Relaxed structures: Cd3Zn2S2Te3

One point defect at a time was put into Cd3Zn2S2Te3: S vacancy (next to 3 Cd and 1 Zn); S-on-Te antisite (next to 4 Cd); H interstitial. The perfect cell has 30 atoms. Its lattice was held, and the atoms relaxed.

Cd3Zn2S2Te3 (Cm), relaxed in r2SCAN:
{"group": "Cm", "cell": {"a": 7.463, "b": 4.309, "c": 17.922, "beta": 97.98}, "sites": [["Cd", "2a", 0.0986, 0.5, 0.7957], ["Cd", "2a", 0.19, 0, 0.5698], ["Cd", "2a", 0.4073, 0, 0.2218], ["S", "2a", 0.1422, 0, 0.4272], ["S", "2a", 0.2548, 0.5, 0.2642], ["Te", "2a", 0.0462, 0.5, 0.6383], ["Te", "2a", 0.3541, 0, 0.0624], ["Te", "2a", 0.4546, 0.5, 0.8639], ["Zn", "2a", 0.004, 0, 0.012], ["Zn", "2a", 0.2981, 0.5, 0.3947]]}

Cd3Zn2S2Te3 (Cm), relaxed in PBEsol:
{"group": "Cm", "cell": {"a": 7.393, "b": 4.268, "c": 17.769, "beta": 97.97}, "sites": [["Cd", "2a", 0.0925, 0.5, 0.7776], ["Cd", "2a", 0.3101, 0.5, 0.4311], ["Cd", "2a", 0.4016, 0, 0.2049], ["S", "2a", 0.2452, 0, 0.7359], ["S", "2a", 0.358, 0.5, 0.573], ["Te", "2a", 0.0454, 0, 0.1362], ["Te", "2a", 0.1459, 0.5, 0.9374], ["Te", "2a", 0.4537, 0, 0.3618], ["Zn", "2a", 0.2017, 0, 0.6045], ["Zn", "2a", 0.4959, 0.5, 0.9876]]}

Cd3Zn2S2Te3 (Cm), relaxed in r2SCAN+D3(BJ)-ATM:
{"group": "Cm", "cell": {"a": 7.425, "b": 4.287, "c": 17.854, "beta": 97.97}, "sites": [["Cd", "2a", 0.0985, 0.5, 0.7956], ["Cd", "2a", 0.19, 0, 0.5694], ["Cd", "2a", 0.4073, 0, 0.2218], ["S", "2a", 0.1421, 0, 0.4269], ["S", "2a", 0.2548, 0.5, 0.2642], ["Te", "2a", 0.0463, 0.5, 0.6383], ["Te", "2a", 0.3541, 0, 0.0625], ["Te", "2a", 0.4547, 0.5, 0.8642], ["Zn", "2a", 0.004, 0, 0.0121], ["Zn", "2a", 0.2982, 0.5, 0.3949]]}

A neutral S vacancy (next to 3 Cd and 1 Zn) in Cd3Zn2S2Te3 (Cm), 30-atom cell, relaxed in r2SCAN:
29
Lattice="6.4633 -3.7316 0 6.4633 3.7316 0 -2.1544 1.2439 17.749" pbc="T T T"
Zn 8.48 0.079 0.193
Zn 6.463 -3.618 0.334
Zn 4.21 -0.056 0.334
Te 4.235 2.53 0.998
Te 6.407 -1.144 1.324
Te 8.503 2.487 1.324
Cd 10.17 -0.896 3.667
Cd 6.565 -0.667 4.288
Cd 8.169 2.111 4.288
S 4.254 -2.37 4.685
S 2.026 1.232 4.685
Zn 6.536 1.202 6.665
Zn 10.886 0.609 6.837
Zn 2.761 1.463 6.837
S 4.551 0.117 7.457
S 6.483 3.463 7.457
S 8.785 -0.097 7.617
Cd 4.46 0.05 9.998
Cd 6.495 3.575 9.998
Cd 8.758 -0.081 10.186
Te 6.525 -1.354 11.232
Te 2.281 -1.242 11.232
Te 4.417 2.425 11.454
Cd 6.43 -1.256 14.055
Cd 2.148 -1.209 14.055
Cd 4.239 2.528 14.283
Te 6.457 1.248 15.306
Te 4.282 -2.403 15.413
Te 2.068 1.225 15.413

A neutral S vacancy (next to 3 Cd and 1 Zn) in Cd3Zn2S2Te3 (Cm), 30-atom cell, relaxed in PBEsol:
29
Lattice="6.4024 -3.6964 0 6.4024 3.6964 0 -2.1341 1.2321 17.597" pbc="T T T"
Zn 8.393 0.083 0.185
Zn 6.394 -3.576 0.338
Zn 4.16 -0.053 0.338
Te 4.185 2.512 0.986
Te 6.342 -1.125 1.324
Te 8.413 2.463 1.324
Cd 10.056 -0.877 3.641
Cd 6.512 -0.65 4.248
Cd 8.087 2.078 4.248
S 4.217 -2.328 4.638
S 1.991 1.208 4.638
Zn 6.521 1.164 6.627
Zn 10.795 0.631 6.786
Zn 2.717 1.425 6.786
S 4.517 0.092 7.386
S 6.447 3.434 7.386
S 8.69 -0.089 7.552
Cd 4.427 0.047 9.904
Cd 6.44 3.536 9.904
Cd 8.674 -0.079 10.1
Te 6.465 -1.35 11.138
Te 2.267 -1.227 11.138
Te 4.38 2.4 11.354
Cd 2.13 -1.195 13.929
Cd 6.368 -1.247 13.929
Cd 4.194 2.507 14.155
Te 6.395 1.236 15.166
Te 4.24 -2.377 15.284
Te 2.044 1.213 15.284

A neutral S vacancy (next to 3 Cd and 1 Zn) in Cd3Zn2S2Te3 (Cm), 30-atom cell, relaxed in r2SCAN+D3(BJ)-ATM:
29
Lattice="6.4303 -3.7125 0 6.4303 3.7125 0 -2.1434 1.2375 17.6821" pbc="T T T"
Zn 8.442 0.076 0.199
Zn 6.435 -3.601 0.337
Zn 4.193 -0.06 0.337
Te 4.221 2.513 1.001
Te 6.378 -1.141 1.329
Te 8.464 2.472 1.329
Cd 10.135 -0.901 3.666
Cd 6.511 -0.656 4.272
Cd 8.11 2.114 4.272
S 4.232 -2.345 4.661
S 2.004 1.22 4.661
Zn 6.512 1.191 6.624
Zn 10.837 0.648 6.819
Zn 2.714 1.429 6.819
S 4.524 0.102 7.42
S 6.46 3.456 7.42
S 8.733 -0.092 7.577
Cd 4.44 0.049 9.952
Cd 6.465 3.555 9.952
Cd 8.716 -0.082 10.135
Te 6.495 -1.349 11.19
Te 2.273 -1.238 11.19
Te 4.398 2.411 11.414
Cd 2.138 -1.205 13.997
Cd 6.399 -1.249 13.997
Cd 4.216 2.516 14.231
Te 6.426 1.24 15.256
Te 4.263 -2.388 15.361
Te 2.056 1.215 15.361

A neutral S-on-Te antisite (next to 4 Cd) in Cd3Zn2S2Te3 (Cm), 30-atom cell, relaxed in r2SCAN:
30
Lattice="6.4633 -3.7316 0 6.4633 3.7316 0 -2.1544 1.2439 17.749" pbc="T T T"
Zn 6.427 -3.71 0.16
Zn 4.33 -0.002 0.16
Zn 8.63 -0.017 0.16
Te 2.145 -1.238 1.014
Te 6.471 -1.238 1.112
Te 4.308 2.478 1.112
Cd 2.152 -1.242 3.816
Cd 6.464 -1.243 3.981
Cd 4.309 2.486 3.981
S 4.287 -2.475 4.708
S 2.154 1.22 4.713
S 6.484 1.256 4.713
Zn 3.893 -2.248 6.979
Zn 2.156 0.76 6.981
Zn 6.883 1.485 6.981
S 0.11 -0.063 7.702
S 4.194 -0.066 7.704
S 8.618 0.132 7.704
Cd 0.183 -0.105 10.248
Cd 4.127 -0.107 10.252
Cd 8.619 0.211 10.252
Te 6.465 -1.245 11.295
Te 4.311 2.487 11.295
S 2.154 -1.243 11.364
Cd 2.152 -1.242 13.909
Cd 6.464 -1.248 14.099
Cd 4.313 2.49 14.099
Te 4.265 -2.463 15.268
Te 2.16 1.202 15.268
Te 6.502 1.26 15.268

A neutral S-on-Te antisite (next to 4 Cd) in Cd3Zn2S2Te3 (Cm), 30-atom cell, relaxed in PBEsol:
30
Lattice="6.4024 -3.6964 0 6.4024 3.6964 0 -2.1341 1.2321 17.597" pbc="T T T"
Zn 6.379 -3.683 0.163
Zn 4.27 -0.023 0.163
Zn 8.557 0.01 0.163
Te 2.12 -1.224 1.073
Te 6.416 -1.224 1.079
Te 4.268 2.448 1.079
Cd 2.132 -1.231 3.904
Cd 6.405 -1.231 3.915
Cd 4.269 2.461 3.915
S 4.271 -2.466 4.674
S 2.135 1.235 4.682
S 6.4 1.231 4.682
Zn 4.195 -2.422 6.998
Zn 2.134 1.149 7.003
Zn 6.475 1.274 7.003
S 0.027 -0.016 7.602
S 4.238 -0.017 7.602
S 8.536 0.034 7.602
Cd 0.139 -0.08 10.128
Cd 4.13 -0.082 10.128
Cd 8.538 0.16 10.128
S 2.135 -1.232 11.161
Te 6.404 -1.233 11.227
Te 4.269 2.463 11.227
Cd 2.134 -1.232 13.676
Cd 6.402 -1.232 14.005
Cd 4.268 2.465 14.005
Te 4.197 -2.423 15.126
Te 2.134 1.151 15.126
Te 6.472 1.273 15.126

A neutral S-on-Te antisite (next to 4 Cd) in Cd3Zn2S2Te3 (Cm), 30-atom cell, relaxed in r2SCAN+D3(BJ)-ATM:
30
Lattice="6.4303 -3.7125 0 6.4303 3.7125 0 -2.1434 1.2375 17.6821" pbc="T T T"
Zn 6.395 -3.692 0.161
Zn 4.305 -0.005 0.161
Zn 8.587 -0.014 0.161
Te 2.133 -1.231 1.021
Te 6.439 -1.232 1.107
Te 4.286 2.464 1.107
Cd 2.141 -1.236 3.817
Cd 6.431 -1.237 3.96
Cd 4.287 2.474 3.96
S 4.269 -2.465 4.691
S 2.143 1.219 4.696
S 6.446 1.247 4.696
Zn 3.919 -2.263 6.966
Zn 2.143 0.812 6.969
Zn 6.798 1.451 6.969
S 0.091 -0.052 7.663
S 4.193 -0.055 7.665
S 8.574 0.109 7.665
Cd 0.175 -0.101 10.201
Cd 4.114 -0.102 10.204
Cd 8.576 0.201 10.204
S 2.143 -1.237 11.305
Te 6.432 -1.239 11.259
Te 4.289 2.474 11.259
Cd 2.141 -1.236 13.839
Cd 6.431 -1.242 14.051
Cd 4.291 2.477 14.051
Te 4.239 -2.447 15.214
Te 2.149 1.189 15.214
Te 6.475 1.257 15.214

A neutral H interstitial in Cd3Zn2S2Te3 (Cm), 30-atom cell, spin-polarized, relaxed in r2SCAN:
31
Lattice="6.4633 -3.7316 0 6.4633 3.7316 0 -2.1544 1.2439 17.749" pbc="T T T"
Zn 0.005 0.011 0.198
Zn 4.302 -0.009 0.226
Zn 8.625 0 0.208
Te 6.472 -1.24 1.097
Te 4.32 2.49 1.08
Te 8.611 2.488 1.102
Cd 2.218 -1.197 3.93
Cd 6.539 -1.211 3.926
Cd 4.362 2.518 3.903
S 4.367 -2.456 4.655
S 2.225 1.284 4.7
S 6.519 1.277 4.658
Zn 6.45 1.051 6.958
Zn 10.6 1.329 6.955
Zn 2.453 1.417 7.029
H 0.668 0.387 7.466
S 4.429 -0.064 7.577
S 8.622 0.137 7.577
S 5.901 3.409 7.734
Cd 8.563 -0.055 10.094
Cd 4.234 -0.02 10.095
Cd 6.293 3.635 10.272
Te 6.39 -1.277 11.296
Te 8.551 2.44 11.294
Te 4.15 2.396 11.441
Cd 6.45 -1.253 14.09
Cd 8.599 2.479 14.087
Cd 4.271 2.464 14.236
Te 4.291 -2.471 15.32
Te 6.469 1.221 15.327
Te 2.097 1.209 15.35

A neutral H interstitial in Cd3Zn2S2Te3 (Cm), 30-atom cell, spin-polarized, relaxed in PBEsol:
31
Lattice="6.4024 -3.6964 0 6.4024 3.6964 0 -2.1341 1.2321 17.597" pbc="T T T"
Zn 4.243 -0.021 0.239
Zn 8.518 -0.007 0.225
Zn 6.382 3.695 0.219
Te 6.387 -1.242 1.106
Te 4.25 2.453 1.09
Te 8.507 2.456 1.107
Cd 6.399 -1.215 3.911
Cd 4.265 2.465 3.884
Cd 8.544 2.455 3.911
S 4.268 -2.464 4.622
S 6.398 1.236 4.625
S 2.12 1.225 4.67
Zn 2.794 1.615 6.823
Zn 6.379 1.022 6.917
Zn 10.477 1.319 6.914
H 0.557 0.322 7.099
S 8.535 0.067 7.549
S 4.324 -0.032 7.55
S 5.862 3.386 7.637
Cd 4.252 0.006 10.058
Cd 8.538 -0.031 10.056
Cd 6.329 3.649 10.139
Te 6.383 -1.246 11.229
Te 8.52 2.443 11.223
Te 4.206 2.422 11.337
Cd 6.379 -1.251 13.999
Cd 8.505 2.453 13.991
Cd 4.231 2.442 14.108
Te 2.081 1.198 15.228
Te 6.396 1.205 15.212
Te 10.64 1.241 15.207

A neutral H interstitial in Cd3Zn2S2Te3 (Cm), 30-atom cell, spin-polarized, relaxed in r2SCAN+D3(BJ)-ATM:
31
Lattice="6.4303 -3.7125 0 6.4303 3.7125 0 -2.1434 1.2375 17.6821" pbc="T T T"
Zn 0.005 0.012 0.199
Zn 4.278 -0.01 0.228
Zn 8.581 0 0.208
Te 6.439 -1.234 1.096
Te 4.298 2.476 1.078
Te 8.565 2.474 1.101
Cd 2.206 -1.192 3.917
Cd 6.506 -1.205 3.913
Cd 4.339 2.505 3.889
S 4.345 -2.444 4.637
S 6.484 1.271 4.641
S 2.212 1.276 4.685
Zn 6.416 1.061 6.936
Zn 10.558 1.314 6.933
Zn 2.433 1.405 7.006
S 4.397 -0.061 7.543
S 8.576 0.127 7.541
H 0.714 0.414 7.456
S 5.889 3.402 7.696
Cd 8.513 -0.067 10.048
Cd 4.2 -0.019 10.05
Cd 6.244 3.607 10.224
Te 6.345 -1.276 11.249
Te 8.496 2.42 11.245
Te 4.116 2.377 11.41
Cd 6.421 -1.245 14.027
Cd 8.558 2.469 14.022
Cd 4.252 2.453 14.19
Te 4.272 -2.452 15.265
Te 2.085 1.201 15.297
Te 6.443 1.215 15.272
